Relaxed structures: Na2TlInBr4

In Na2TlInBr4, every Br atom was replaced by Cl or I. Each began in the structure of Na2TlInBr4, and the atoms and the lattice relaxed within its symmetry.

Na2TlInBr4 (P2/m), relaxed in LDA (CP2K):
{"group": "P2/m", "cell": {"a": 7.396, "b": 4.272, "c": 7.741, "beta": 108.58}, "sites": [["Br", "2m", 0.2623, 0, 0.7823], ["Br", "2n", 0.241, 0.5, 0.2185], ["In", "1g", 0.5, 0, 0.5], ["Na", "1a", 0, 0, 0], ["Na", "1e", 0.5, 0.5, 0], ["Tl", "1f", 0, 0.5, 0.5]]}

Na2TlInCl4 (P2/m), relaxed in PBEsol (our DFT code):
{"group": "P2/m", "cell": {"a": 7.141, "b": 4.123, "c": 7.555, "beta": 108.35}, "sites": [["Cl", "2m", 0.2633, 0, 0.7853], ["Cl", "2n", 0.2397, 0.5, 0.2148], ["In", "1g", 0.5, 0, 0.5], ["Na", "1a", 0, 0, 0], ["Na", "1e", 0.5, 0.5, 0], ["Tl", "1f", 0, 0.5, 0.5]]}

Na2TlInCl4 (P2/m), relaxed in LDA (CP2K):
{"group": "P2/m", "cell": {"a": 7.009, "b": 4.047, "c": 7.427, "beta": 108.33}, "sites": [["Cl", "2m", 0.2642, 0, 0.7876], ["Cl", "2n", 0.2391, 0.5, 0.2127], ["In", "1g", 0.5, 0, 0.5], ["Na", "1a", 0, 0, 0], ["Na", "1e", 0.5, 0.5, 0], ["Tl", "1f", 0, 0.5, 0.5]]}

Na2TlInI4 (P2/m), relaxed in PBEsol (our DFT code):
{"group": "P2/m", "cell": {"a": 8.066, "b": 4.658, "c": 8.266, "beta": 108.99}, "sites": [["I", "2m", 0.2588, 0, 0.7727], ["I", "2n", 0.244, 0.5, 0.2283], ["In", "1g", 0.5, 0, 0.5], ["Na", "1a", 0, 0, 0], ["Na", "1e", 0.5, 0.5, 0], ["Tl", "1f", 0, 0.5, 0.5]]}

Na2TlInI4 (P2/m), relaxed in LDA (CP2K):
{"group": "P2/m", "cell": {"a": 7.948, "b": 4.591, "c": 8.14, "beta": 109.01}, "sites": [["I", "2m", 0.2594, 0, 0.7738], ["I", "2n", 0.2439, 0.5, 0.2274], ["In", "1g", 0.5, 0, 0.5], ["Na", "1a", 0, 0, 0], ["Na", "1e", 0.5, 0.5, 0], ["Tl", "1f", 0, 0.5, 0.5]]}

Na2TlInCl4 (P2/m), held on the lattice of Na2TlInBr4, relaxed in r2SCAN (our DFT code):
{"group": "P2/m", "cell": {"a": 7.566, "b": 4.369, "c": 7.995, "beta": 108.39}, "sites": [["Cl", "2m", 0.262, 0, 0.7824], ["Cl", "2n", 0.24, 0.5, 0.217], ["In", "1g", 0.5, 0, 0.5], ["Na", "1a", 0, 0, 0], ["Na", "1e", 0.5, 0.5, 0], ["Tl", "1f", 0, 0.5, 0.5]]}

Na2TlInCl4 (P2/m), held on the lattice of Na2TlInBr4, relaxed in PBEsol (our DFT code):
{"group": "P2/m", "cell": {"a": 7.528, "b": 4.347, "c": 7.84, "beta": 108.67}, "sites": [["Cl", "2m", 0.2608, 0, 0.7783], ["Cl", "2n", 0.2417, 0.5, 0.2215], ["In", "1g", 0.5, 0, 0.5], ["Na", "1a", 0, 0, 0], ["Na", "1e", 0.5, 0.5, 0], ["Tl", "1f", 0, 0.5, 0.5]]}

Na2TlInCl4 (P2/m), held on the lattice of Na2TlInBr4, relaxed in LDA (CP2K):
{"group": "P2/m", "cell": {"a": 7.395, "b": 4.272, "c": 7.741, "beta": 108.58}, "sites": [["Cl", "2m", 0.2614, 0, 0.7805], ["Cl", "2n", 0.2411, 0.5, 0.2196], ["In", "1g", 0.5, 0, 0.5], ["Na", "1a", 0, 0, 0], ["Na", "1e", 0.5, 0.5, 0], ["Tl", "1f", 0, 0.5, 0.5]]}
